Relaxed structures: PdNi2InSb

Biaxial strain was applied to PdNi2InSb in the (0001) plane. Positive strain is tensile. The atoms and the rest of the lattice relaxed, so that the only stress is the imposed one.

PdNi2InSb (P3m1), relaxed in BEEF-vdW (VASP):
{"group": "P3m1", "cell": {"a": 4.267, "c": 5.456}, "sites": [["In", "1c", "2/3", "1/3", 0.9924], ["Ni", "1a", 0, 0, 0.7333], ["Ni", "1c", "2/3", "1/3", 0.498], ["Pd", "1a", 0, 0, 0.2394], ["Sb", "1b", "1/3", "2/3", 0.5369]]}

PdNi2InSb (P3m1), relaxed in HSE06 (our DFT code):
{"group": "P3m1", "cell": {"a": 4.181, "c": 5.377}, "sites": [["In", "1c", "2/3", "1/3", 0.9929], ["Ni", "1a", 0, 0, 0.7303], ["Ni", "1c", "2/3", "1/3", 0.5019], ["Pd", "1a", 0, 0, 0.2411], ["Sb", "1b", "1/3", "2/3", 0.5339]]}

PdNi2InSb (P3m1), relaxed in HISS+SOC (our DFT code):
{"group": "P3m1", "cell": {"a": 4.155, "c": 5.371}, "sites": [["In", "1c", "2/3", "1/3", 0.9917], ["Ni", "1a", 0, 0, 0.7292], ["Ni", "1c", "2/3", "1/3", 0.5021], ["Pd", "1a", 0, 0, 0.2409], ["Sb", "1b", "1/3", "2/3", 0.5361]]}

PdNi2InSb (P3m1), +1% biaxial strain in the (0001) plane, relaxed in r2SCAN (our DFT code):
{"group": "P3m1", "cell": {"a": 4.242, "c": 5.317}, "sites": [["In", "1c", "2/3", "1/3", 0.9942], ["Ni", "1a", 0, 0, 0.7323], ["Ni", "1c", "2/3", "1/3", 0.5002], ["Pd", "1a", 0, 0, 0.2391], ["Sb", "1b", "1/3", "2/3", 0.5342]]}

PdNi2InSb (P3m1), +1% biaxial strain in the (0001) plane, relaxed in PBEsol (our DFT code):
{"group": "P3m1", "cell": {"a": 4.226, "c": 5.274}, "sites": [["In", "1c", "2/3", "1/3", 0.9937], ["Ni", "1a", 0, 0, 0.7344], ["Ni", "1c", "2/3", "1/3", 0.4988], ["Pd", "1a", 0, 0, 0.2409], ["Sb", "1b", "1/3", "2/3", 0.5321]]}

PdNi2InSb (P3m1), +1% biaxial strain in the (0001) plane, relaxed in BEEF-vdW (VASP):
{"group": "P3m1", "cell": {"a": 4.31, "c": 5.42}, "sites": [["In", "1c", "2/3", "1/3", 0.9935], ["Ni", "1a", 0, 0, 0.7328], ["Ni", "1c", "2/3", "1/3", 0.4993], ["Pd", "1a", 0, 0, 0.2393], ["Sb", "1b", "1/3", "2/3", 0.5351]]}

PdNi2InSb (P3m1), +1% biaxial strain in the (0001) plane, relaxed in HSE06 (our DFT code):
{"group": "P3m1", "cell": {"a": 4.223, "c": 5.341}, "sites": [["In", "1c", "2/3", "1/3", 0.9941], ["Ni", "1a", 0, 0, 0.7296], ["Ni", "1c", "2/3", "1/3", 0.5029], ["Pd", "1a", 0, 0, 0.241], ["Sb", "1b", "1/3", "2/3", 0.5324]]}

PdNi2InSb (P3m1), +1% biaxial strain in the (0001) plane, relaxed in HISS+SOC (our DFT code):
{"group": "P3m1", "cell": {"a": 4.196, "c": 5.334}, "sites": [["In", "1c", "2/3", "1/3", 0.9929], ["Ni", "1a", 0, 0, 0.7285], ["Ni", "1c", "2/3", "1/3", 0.5031], ["Pd", "1a", 0, 0, 0.2408], ["Sb", "1b", "1/3", "2/3", 0.5348]]}

PdNi2InSb (P3m1), +2% biaxial strain in the (0001) plane, relaxed in r2SCAN (our DFT code):
{"group": "P3m1", "cell": {"a": 4.284, "c": 5.287}, "sites": [["In", "1c", "2/3", "1/3", 0.9953], ["Ni", "1a", 0, 0, 0.7318], ["Ni", "1c", "2/3", "1/3", 0.5013], ["Pd", "1a", 0, 0, 0.2389], ["Sb", "1b", "1/3", "2/3", 0.5326]]}

PdNi2InSb (P3m1), +2% biaxial strain in the (0001) plane, relaxed in PBEsol (our DFT code):
{"group": "P3m1", "cell": {"a": 4.267, "c": 5.244}, "sites": [["In", "1c", "2/3", "1/3", 0.9947], ["Ni", "1a", 0, 0, 0.7341], ["Ni", "1c", "2/3", "1/3", 0.4998], ["Pd", "1a", 0, 0, 0.2409], ["Sb", "1b", "1/3", "2/3", 0.5304]]}

PdNi2InSb (P3m1), +2% biaxial strain in the (0001) plane, relaxed in BEEF-vdW (VASP):
{"group": "P3m1", "cell": {"a": 4.353, "c": 5.389}, "sites": [["In", "1c", "2/3", "1/3", 0.9947], ["Ni", "1a", 0, 0, 0.7323], ["Ni", "1c", "2/3", "1/3", 0.5004], ["Pd", "1a", 0, 0, 0.2391], ["Sb", "1b", "1/3", "2/3", 0.5336]]}

PdNi2InSb (P3m1), +2% biaxial strain in the (0001) plane, relaxed in HSE06 (our DFT code):
{"group": "P3m1", "cell": {"a": 4.265, "c": 5.307}, "sites": [["In", "1c", "2/3", "1/3", 0.9953], ["Ni", "1a", 0, 0, 0.7289], ["Ni", "1c", "2/3", "1/3", 0.5037], ["Pd", "1a", 0, 0, 0.2407], ["Sb", "1b", "1/3", "2/3", 0.5314]]}

PdNi2InSb (P3m1), +2% biaxial strain in the (0001) plane, relaxed in HISS+SOC (our DFT code):
{"group": "P3m1", "cell": {"a": 4.238, "c": 5.299}, "sites": [["In", "1c", "2/3", "1/3", 0.9941], ["Ni", "1a", 0, 0, 0.7277], ["Ni", "1c", "2/3", "1/3", 0.5038], ["Pd", "1a", 0, 0, 0.2404], ["Sb", "1b", "1/3", "2/3", 0.534]]}

PdNi2InSb (P3m1), +3% biaxial strain in the (0001) plane, relaxed in r2SCAN (our DFT code):
{"group": "P3m1", "cell": {"a": 4.326, "c": 5.26}, "sites": [["In", "1c", "2/3", "1/3", 0.9965], ["Ni", "1a", 0, 0, 0.7312], ["Ni", "1c", "2/3", "1/3", 0.5023], ["Pd", "1a", 0, 0, 0.2386], ["Sb", "1b", "1/3", "2/3", 0.5313]]}

PdNi2InSb (P3m1), +3% biaxial strain in the (0001) plane, relaxed in PBEsol (our DFT code):
{"group": "P3m1", "cell": {"a": 4.309, "c": 5.217}, "sites": [["In", "1c", "2/3", "1/3", 0.9958], ["Ni", "1a", 0, 0, 0.7338], ["Ni", "1c", "2/3", "1/3", 0.5006], ["Pd", "1a", 0, 0, 0.2409], ["Sb", "1b", "1/3", "2/3", 0.5289]]}

PdNi2InSb (P3m1), +3% biaxial strain in the (0001) plane, relaxed in BEEF-vdW (VASP):
{"group": "P3m1", "cell": {"a": 4.395, "c": 5.36}, "sites": [["In", "1c", "2/3", "1/3", 0.9958], ["Ni", "1a", 0, 0, 0.7317], ["Ni", "1c", "2/3", "1/3", 0.5013], ["Pd", "1a", 0, 0, 0.2388], ["Sb", "1b", "1/3", "2/3", 0.5324]]}

PdNi2InSb (P3m1), +3% biaxial strain in the (0001) plane, relaxed in HSE06 (our DFT code):
{"group": "P3m1", "cell": {"a": 4.307, "c": 5.276}, "sites": [["In", "1c", "2/3", "1/3", 0.9964], ["Ni", "1a", 0, 0, 0.7282], ["Ni", "1c", "2/3", "1/3", 0.5044], ["Pd", "1a", 0, 0, 0.2402], ["Sb", "1b", "1/3", "2/3", 0.5308]]}

PdNi2InSb (P3m1), +3% biaxial strain in the (0001) plane, relaxed in HISS+SOC (our DFT code):
{"group": "P3m1", "cell": {"a": 4.28, "c": 5.266}, "sites": [["In", "1c", "2/3", "1/3", 0.9954], ["Ni", "1a", 0, 0, 0.7268], ["Ni", "1c", "2/3", "1/3", 0.5045], ["Pd", "1a", 0, 0, 0.2398], ["Sb", "1b", "1/3", "2/3", 0.5335]]}

PdNi2InSb (P3m1), +3% biaxial strain in the (0001) plane, other dimensions held, relaxed in r2SCAN (our DFT code):
{"group": "P3m1", "cell": {"a": 4.326, "c": 5.352}, "sites": [["In", "1c", "2/3", "1/3", 0.9965], ["Ni", "1a", 0, 0, 0.7299], ["Ni", "1c", "2/3", "1/3", 0.5033], ["Pd", "1a", 0, 0, 0.2387], ["Sb", "1b", "1/3", "2/3", 0.5317]]}

PdNi2InSb (P3m1), +3% biaxial strain in the (0001) plane, other dimensions held, relaxed in PBEsol (our DFT code):
{"group": "P3m1", "cell": {"a": 4.309, "c": 5.307}, "sites": [["In", "1c", "2/3", "1/3", 0.9957], ["Ni", "1a", 0, 0, 0.7326], ["Ni", "1c", "2/3", "1/3", 0.5014], ["Pd", "1a", 0, 0, 0.2412], ["Sb", "1b", "1/3", "2/3", 0.5291]]}

PdNi2InSb (P3m1), +3% biaxial strain in the (0001) plane, other dimensions held, relaxed in BEEF-vdW (VASP):
{"group": "P3m1", "cell": {"a": 4.395, "c": 5.456}, "sites": [["In", "1c", "2/3", "1/3", 0.9957], ["Ni", "1a", 0, 0, 0.7303], ["Ni", "1c", "2/3", "1/3", 0.5022], ["Pd", "1a", 0, 0, 0.2389], ["Sb", "1b", "1/3", "2/3", 0.5328]]}

PdNi2InSb (P3m1), +3% biaxial strain in the (0001) plane, other dimensions held, relaxed in HSE06 (our DFT code):
{"group": "P3m1", "cell": {"a": 4.307, "c": 5.377}, "sites": [["In", "1c", "2/3", "1/3", 0.9963], ["Ni", "1a", 0, 0, 0.7266], ["Ni", "1c", "2/3", "1/3", 0.5058], ["Pd", "1a", 0, 0, 0.2407], ["Sb", "1b", "1/3", "2/3", 0.5306]]}

PdNi2InSb (P3m1), +3% biaxial strain in the (0001) plane, other dimensions held, relaxed in HISS+SOC (our DFT code):
{"group": "P3m1", "cell": {"a": 4.28, "c": 5.371}, "sites": [["In", "1c", "2/3", "1/3", 0.995], ["Ni", "1a", 0, 0, 0.7253], ["Ni", "1c", "2/3", "1/3", 0.5059], ["Pd", "1a", 0, 0, 0.2404], ["Sb", "1b", "1/3", "2/3", 0.5334]]}
